Relaxed structures: Ga4TeSe2S

A uniaxial stress strained Ga4TeSe2S along [11-20]. Positive strain is tensile. The atoms and the rest of the lattice relaxed, so that the only stress is the imposed one.

Ga4TeSe2S (P3m1), -1% uniaxial strain along [11-20], relaxed in PBE+D3(BJ) (GPAW):
{"group": "Cm", "cell": {"a": 6.625, "b": 3.778, "c": 16.025, "beta": 90.0}, "sites": [["Ga", "2a", 0.1666, 0.5, 0.1742], ["Ga", "2a", 0.1672, 0.5, 0.3275], ["Ga", "2a", 0.3329, 0, 0.8314], ["Ga", "2a", 0.3337, 0, 0.6791], ["S", "2a", 0.3348, 0, 0.3904], ["Se", "2a", 0.165, 0.5, 0.905], ["Se", "2a", 0.3345, 0, 0.1013], ["Te", "2a", 0.1654, 0.5, 0.5912]]}

Ga4TeSe2S (P3m1), -0.5% uniaxial strain along [11-20], relaxed in PBE+D3(BJ) (GPAW):
{"group": "Cm", "cell": {"a": 6.618, "b": 3.797, "c": 16.008, "beta": 90.0}, "sites": [["Ga", "2a", 0.1666, 0.5, 0.1741], ["Ga", "2a", 0.1669, 0.5, 0.3276], ["Ga", "2a", 0.3331, 0, 0.8315], ["Ga", "2a", 0.3335, 0, 0.679], ["S", "2a", 0.3341, 0, 0.3903], ["Se", "2a", 0.1658, 0.5, 0.9049], ["Se", "2a", 0.3339, 0, 0.1013], ["Te", "2a", 0.166, 0.5, 0.5913]]}

Ga4TeSe2S (P3m1), +0.5% uniaxial strain along [11-20], relaxed in PBE+D3(BJ) (GPAW):
{"group": "Cm", "cell": {"a": 6.603, "b": 3.836, "c": 15.972, "beta": 90.0}, "sites": [["Ga", "2a", 0.1664, 0.5, 0.8317], ["Ga", "2a", 0.1669, 0.5, 0.6788], ["Ga", "2a", 0.3333, 0, 0.1739], ["Ga", "2a", 0.3336, 0, 0.3278], ["S", "2a", 0.1674, 0.5, 0.3901], ["Se", "2a", 0.1673, 0.5, 0.1014], ["Se", "2a", 0.3325, 0, 0.9049], ["Te", "2a", 0.3327, 0, 0.5914]]}

Ga4TeSe2S (P3m1), +1% uniaxial strain along [11-20], relaxed in PBE+D3(BJ) (GPAW):
{"group": "Cm", "cell": {"a": 6.595, "b": 3.855, "c": 15.954, "beta": 90.0}, "sites": [["Ga", "2a", 0.1661, 0.5, 0.8318], ["Ga", "2a", 0.1671, 0.5, 0.6787], ["Ga", "2a", 0.3332, 0, 0.1738], ["Ga", "2a", 0.3339, 0, 0.3279], ["S", "2a", 0.1682, 0.5, 0.39], ["Se", "2a", 0.1679, 0.5, 0.1015], ["Se", "2a", 0.3316, 0, 0.9048], ["Te", "2a", 0.332, 0, 0.5914]]}

Ga4TeSe2S (P3m1), +1% uniaxial strain along [11-20], other dimensions held, relaxed in PBE+D3(BJ) (GPAW):
{"group": "Cm", "cell": {"a": 6.61, "b": 3.855, "c": 15.991, "beta": 90.0}, "sites": [["Ga", "2a", 0.1662, 0.5, 0.8317], ["Ga", "2a", 0.167, 0.5, 0.6788], ["Ga", "2a", 0.3332, 0, 0.1739], ["Ga", "2a", 0.3338, 0, 0.3278], ["S", "2a", 0.1678, 0.5, 0.3897], ["Se", "2a", 0.1676, 0.5, 0.1019], ["Se", "2a", 0.3319, 0, 0.9045], ["Te", "2a", 0.3323, 0, 0.5918]]}
